Relaxed structures: CdSnAs2

In CdSnAs2, one Cd atom in 8 was replaced by Zn, Ag or In. All runs used one cell of 32 atoms, in which the atoms and the lattice relaxed.

Zn substituting for Cd in CdSnAs2 (I-42d), 1 in 8, relaxed in PBEsol (our DFT code) (doubtful: the k-mesh, or the interpolation on it, may be too coarse):
{"group": "I-4", "cell": {"a": 8.677, "c": 23.521}, "sites": [["As", "8g", 0.0001, 0.2476, 0.6882], ["As", "8g", 0.0006, 0.2509, 0.9369], ["As", "8g", 0.0013, 0.7485, 0.1858], ["As", "8g", 0.002, 0.2404, 0.4416], ["Cd", "2a", 0, 0, 0], ["Cd", "2c", 0, 0.5, 0.25], ["Cd", "2d", 0, 0.5, 0.75], ["Cd", "8g", 0.2449, 0.7517, 0.3764], ["Sn", "4e", 0, 0, 0.248], ["Sn", "4f", 0, 0.5, 0.5007], ["Sn", "8g", 0.247, 0.7527, 0.6241], ["Zn", "2b", 0, 0, 0.5]]}

Zn substituting for Cd in CdSnAs2 (I-42d), 1 in 8, relaxed in r2SCAN (our DFT code) (doubtful: the k-mesh, or the interpolation on it, may be too coarse):
{"group": "I-4", "cell": {"a": 8.712, "c": 23.684}, "sites": [["As", "8g", 0.0015, 0.7539, 0.6882], ["As", "8g", 0.0022, 0.2526, 0.9369], ["As", "8g", 0.0031, 0.75, 0.1858], ["As", "8g", 0.0033, 0.2417, 0.4416], ["Cd", "2a", 0, 0, 0], ["Cd", "2c", 0, 0.5, 0.25], ["Cd", "2d", 0, 0.5, 0.75], ["Cd", "8g", 0.2452, 0.7516, 0.3763], ["Sn", "4e", 0, 0, 0.248], ["Sn", "4f", 0, 0.5, 0.5007], ["Sn", "8g", 0.2468, 0.7527, 0.6241], ["Zn", "2b", 0, 0, 0.5]]}

Ag substituting for Cd in CdSnAs2 (I-42d), 1 in 8, spin-polarized, relaxed in PBEsol (our DFT code) (doubtful: the k-mesh, or the interpolation on it, may be too coarse):
{"group": "I-4", "cell": {"a": 8.651, "c": 23.802}, "sites": [["Ag", "2b", 0, 0, 0.5], ["As", "8g", 0, 0.7565, 0.4397], ["As", "8g", 0.0002, 0.7508, 0.6872], ["As", "8g", 0.0005, 0.7504, 0.1873], ["As", "8g", 0.0019, 0.2512, 0.9374], ["Cd", "2a", 0, 0, 0], ["Cd", "2c", 0, 0.5, 0.25], ["Cd", "2d", 0, 0.5, 0.75], ["Cd", "8g", 0.2481, 0.7497, 0.3759], ["Sn", "4e", 0, 0, 0.2499], ["Sn", "4f", 0, 0.5, 0.0005], ["Sn", "8g", 0.2466, 0.2497, 0.3756]]}

Ag substituting for Cd in CdSnAs2 (I-42d), 1 in 8, spin-polarized, relaxed in r2SCAN (our DFT code) (doubtful: the k-mesh, or the interpolation on it, may be too coarse):
{"group": "I-4", "cell": {"a": 8.703, "c": 23.819}, "sites": [["Ag", "2b", 0, 0, 0.5], ["As", "8g", 0.0018, 0.7524, 0.1873], ["As", "8g", 0.0023, 0.7523, 0.6872], ["As", "8g", 0.0026, 0.2461, 0.4395], ["As", "8g", 0.0031, 0.2532, 0.9375], ["Cd", "2a", 0, 0, 0], ["Cd", "2c", 0, 0.5, 0.25], ["Cd", "2d", 0, 0.5, 0.75], ["Cd", "8g", 0.2474, 0.75, 0.3761], ["Sn", "4e", 0, 0, 0.2501], ["Sn", "4f", 0, 0.5, 0.0009], ["Sn", "8g", 0.2472, 0.2503, 0.3755]]}

In substituting for Cd in CdSnAs2 (I-42d), 1 in 8, relaxed in PBEsol (our DFT code) (doubtful: the k-mesh, or the interpolation on it, may be too coarse):
{"group": "I-4", "cell": {"a": 8.732, "c": 23.722}, "sites": [["As", "8g", 0.0001, 0.7473, 0.4367], ["As", "8g", 0.0006, 0.7515, 0.6885], ["As", "8g", 0.0014, 0.2493, 0.9372], ["As", "8g", 0.0014, 0.7489, 0.1868], ["Cd", "2a", 0, 0, 0], ["Cd", "2c", 0, 0.5, 0.25], ["Cd", "2d", 0, 0.5, 0.75], ["Cd", "8g", 0.2473, 0.7482, 0.8742], ["In", "2b", 0, 0, 0.5], ["Sn", "4e", 0, 0, 0.2486], ["Sn", "4f", 0, 0.5, 0.502], ["Sn", "8g", 0.2477, 0.7486, 0.6257]]}

In substituting for Cd in CdSnAs2 (I-42d), 1 in 8, relaxed in vdW-DF3-opt2 (Quantum ESPRESSO) (doubtful: the k-mesh, or the interpolation on it, may be too coarse):
{"group": "I-4", "cell": {"a": 8.813, "c": 23.884}, "sites": [["As", "8g", 0, 0.7473, 0.4368], ["As", "8g", 0.0011, 0.7519, 0.6885], ["As", "8g", 0.0018, 0.2496, 0.9372], ["As", "8g", 0.0018, 0.7491, 0.1867], ["Cd", "2a", 0, 0, 0], ["Cd", "2c", 0, 0.5, 0.25], ["Cd", "2d", 0, 0.5, 0.75], ["Cd", "8g", 0.2471, 0.7481, 0.8741], ["In", "2b", 0, 0, 0.5], ["Sn", "4e", 0, 0, 0.2485], ["Sn", "4f", 0, 0.5, 0.502], ["Sn", "8g", 0.2476, 0.7489, 0.6256]]}

In substituting for Cd in CdSnAs2 (I-42d), 1 in 8, relaxed in r2SCAN (our DFT code) (doubtful: the k-mesh, or the interpolation on it, may be too coarse):
{"group": "I-4", "cell": {"a": 8.765, "c": 23.9}, "sites": [["As", "8g", 0.0017, 0.2531, 0.437], ["As", "8g", 0.0019, 0.753, 0.6884], ["As", "8g", 0.0029, 0.251, 0.9372], ["As", "8g", 0.003, 0.7505, 0.1868], ["Cd", "2a", 0, 0, 0], ["Cd", "2c", 0, 0.5, 0.25], ["Cd", "2d", 0, 0.5, 0.75], ["Cd", "8g", 0.2475, 0.7485, 0.8742], ["In", "2b", 0, 0, 0.5], ["Sn", "4e", 0, 0, 0.2487], ["Sn", "4f", 0, 0.5, 0.5019], ["Sn", "8g", 0.2475, 0.7486, 0.6257]]}
